Relaxed structures: Ni6MnO8

In Ni6MnO8, every Ni atom was replaced by Mg, Co or Cu. Each began in the structure of Ni6MnO8, and the atoms and the lattice relaxed within its symmetry.

Cu6MnO8 (R-3m), held on the lattice of Ni6MnO8, spin-polarized, relaxed in PBE (Quantum ESPRESSO):
{"group": "R-3m", "cell": {"a": 5.897, "c": 14.355}, "sites": [["Cu", "9d", 0, 0.5, 0.5], ["Cu", "9e", 0, 0.5, 0], ["Mn", "3a", 0, 0, 0], ["O", "6c", 0, 0, 0.268], ["O", "18h", 0.037, 0.5185, 0.7481]]}
